Ni4InGe3 (Im-3m)

Ni4InGe3 was modelled from NiAl (Pm-3m) by replacing 75% of the Al by Ge in an ordered pattern, then replacing Al by In.

We optimised the atoms and lattice with plane-wave r2SCAN in our DFT code, keeping the symmetry. For comparison we relaxed it with the hybrid HSE06 (our DFT code), PBEsol (our DFT code) and the machine-learned potential PET-OMat-S.

Computing times, on virtual CPUs of a shared AMD EPYC server
Method | k-points | One run
r2SCAN (our DFT code) | 10×10×10 | 47 s on 1 CPU
r2SCAN (VASP) | 10×10×10 | not given
PBEsol (our DFT code) | 10×10×10 | 28 s on 1 CPU
mBEEF (VASP) | 10×10×10 | not given
r2SCAN+rVV10 (our DFT code) | 10×10×10 | 73 s on 2 CPUs
HSE06 (our DFT code) | 8×8×8 | 41 s on 8 CPUs
PET-OMat-S | n/a | under 1 s on 1 CPU
PBEsol+DMFT (w2dynamics) | 14×14×14 | not given
One run is the wall time to compute the 8-atom cell from scratch, at fixed geometry with those k-points, plus any analysis of its bands, orbitals and charges, which differs between methods. DMFT's k-points and times are for primitive cells, which can have fewer atoms, and one run covers its bands and all the iterations of its loop.

A machine-learned potential finds that this structure, once disturbed, distorts and gains at least 99 meV per atom. The properties listed below are for a state with no moment on Ni. HSE06 tends to make a metal's bands too wide and its moments too large, so a GGA is often nearer to measurement. The density of states is a broadened average over interpolated bands, and can be 20% or more from the value at the Fermi level itself.

The crystal is cubic (Im-3m). Its primitive cell in extended XYZ format, in Å:
8
Lattice="2.9839 2.9839 2.9839 -2.9839 2.9839 -2.9839 -2.9839 2.9839 2.9839" pbc="T T T"
Ge 1.492 1.492 1.492
Ge -1.492 4.476 1.492
Ge -1.492 1.492 1.492
In -1.492 1.492 -1.492
Ni 0 0 0
Ni -2.984 2.984 0
Ni 0 2.984 2.984
Ni 0 2.984 0

At 0 K, r2SCAN finds it unstable, with imaginary vibration at the zone centre (down to 46i cm⁻¹). In r2SCAN it is unstable against its elements.

Property | r2SCAN | HSE06 | PBEsol | PET-OMat-S
Formation energy (eV/atom) | 0.038 | −0.072 | −0.084 | −0.037
Volume per atom (Å³) | 13.28 | 13.17 | 13.19 | 13.77
Bulk modulus (GPa) | n/a | 144 | 146 | 123
Density of states at E_F (states/eV per atom) | 0.45 | 0.31 | 0.49 | n/a
Shear modulus (GPa) | n/a | 18 | 24 | 13
Debye temperature from elasticity (K) | n/a | 205 | 234 | 176
Highest phonon at Γ (cm⁻¹) | 242 | 245 | 243 | 229

It has no band gap in r2SCAN. It has none in HSE06 either. Dynamical mean-field theory (PBEsol+DMFT in w2dynamics; U = 8.5 eV and J = 0.93 eV on Ni d) describes the paramagnet at 600 K. Such results depend on U and J. The paramagnet is a Fermi liquid. It has a mass enhancement of 1.2 and no large unscreened d moment.